Relaxed structures: SnSeS

Sheets with different numbers of (001) layers were taken from layered SnSeS, stacked as in the bulk. Indices refer to the conventional cell of the ordered crystal (P1). On the hexagonal axes of the simpler crystal in which Se and S aren't told apart, (001) is of the type {0001}. Each sheet stands free in vacuum, and its atoms and in-plane lattice relaxed.

SnSeS (P1), relaxed in PBE+D3(BJ) (VASP):
9
Lattice="-5.6291 3.2506 -0.0092 -5.6285 -3.2495 -0.0155 3.7656 0.0055 5.9343" pbc="T T T"
S -3.754 2.174 1.433
Se -5.625 -1.098 1.583
Se -1.891 -1.082 1.594
Se -5.603 1.102 4.282
S -3.733 -2.164 4.438
S -1.871 1.089 4.448
Sn -3.739 -0.018 5.906
Sn 0.012 0.055 5.91
Sn -1.864 3.231 5.904

A sheet of SnSeS (P1), 1 layer, relaxed in PBE+D3(BJ) (VASP):
9
Lattice="6.4818 -0.0002 0 -3.2409 5.6136 0 0 0 16.2326" pbc="T T F"
Se 2.169 0 6.493
Se 5.398 1.864 6.493
S 2.157 3.749 6.656
Sn 3.219 1.909 8.117
Sn 0.011 3.723 8.117
Sn -3.23 5.594 8.117
S 1.076 1.865 9.579
S -2.153 3.743 9.579
Se 4.317 0.008 9.742

A sheet of SnSeS (P1), 2 layers, relaxed in PBE+D3(BJ) (VASP):
18
Lattice="6.4891 0 0 -3.2444 5.6203 0 0 0 22.1587" pbc="T T F"
Se 2.166 0.001 6.477
Se 5.403 1.867 6.481
S 2.159 3.754 6.644
Sn 3.22 1.914 8.1
Sn 0.008 3.727 8.1
Sn -3.234 5.602 8.105
S 1.079 1.865 9.564
S -2.154 3.751 9.564
Se 4.312 0.009 9.721
Se -1.04 1.882 12.439
Se 2.192 3.734 12.438
S 2.186 0.008 12.596
Sn 3.286 1.854 14.06
Sn 0.008 3.789 14.06
Sn -3.2 5.603 14.055
S 4.365 0.002 15.517
S -2.136 3.745 15.52
Se 1.108 1.88 15.682
